Relaxed structures: ZrN

One point defect at a time was put into strained ZrN: N vacancy; N interstitial; H interstitial. The perfect cell has 32 atoms. Its lattice was held, and the atoms relaxed.

ZrN (I4/mmm), under -0.75% of biaxial strain in the (001) plane, relaxed in PBE (Quantum ESPRESSO):
{"group": "I4/mmm", "cell": {"a": 3.224, "c": 4.609}, "sites": [["N", "2a", 0, 0, 0], ["Zr", "2b", 0, 0, 0.5]]}

A neutral N vacancy in ZrN (I4/mmm), under -0.75% of biaxial strain in the (001) plane, 32-atom cell, relaxed in PBE (Quantum ESPRESSO):
{"group": "I4/mmm", "cell": {"a": 9.119, "c": 9.218}, "sites": [["N", "2b", 0, 0, 0.5], ["N", "4c", 0, 0.5, 0], ["N", "8h", 0.2495, 0.2495, 0.5], ["N", "16n", 0, 0.2507, 0.2509], ["Zr", "4d", 0, 0.5, 0.25], ["Zr", "4e", 0, 0, 0.2558], ["Zr", "8f", 0.25, 0.25, 0.25], ["Zr", "8i", 0, 0.2537, 0], ["Zr", "8j", 0, 0.2502, 0.5]]}

A neutral N interstitial in ZrN (I4/mmm), under -0.75% of biaxial strain in the (001) plane, 32-atom cell, relaxed in PBE (Quantum ESPRESSO):
{"group": "I-42m", "cell": {"a": 9.119, "c": 9.218}, "sites": [["N", "2a", 0, 0, 0], ["N", "8i", 0.1247, 0.1247, 0.6285], ["N", "8i", 0.1439, 0.1439, 0.1461], ["N", "16j", 0.1247, 0.3716, 0.8753], ["Zr", "8i", 0.1256, 0.1256, 0.3787], ["Zr", "8i", 0.126, 0.126, 0.8727], ["Zr", "16j", 0.1222, 0.3747, 0.6253]]}

A neutral H interstitial in ZrN (I4/mmm), under -0.75% of biaxial strain in the (001) plane, 32-atom cell, relaxed in PBE (Quantum ESPRESSO):
{"group": "I-42m", "cell": {"a": 9.119, "c": 9.218}, "sites": [["H", "2a", 0, 0, 0], ["N", "8i", 0.1241, 0.1241, 0.6271], ["N", "8i", 0.1329, 0.1329, 0.1341], ["N", "16j", 0.1243, 0.3732, 0.8758], ["Zr", "8i", 0.1232, 0.1232, 0.8767], ["Zr", "8i", 0.1259, 0.1259, 0.3764], ["Zr", "16j", 0.124, 0.3744, 0.6257]]}
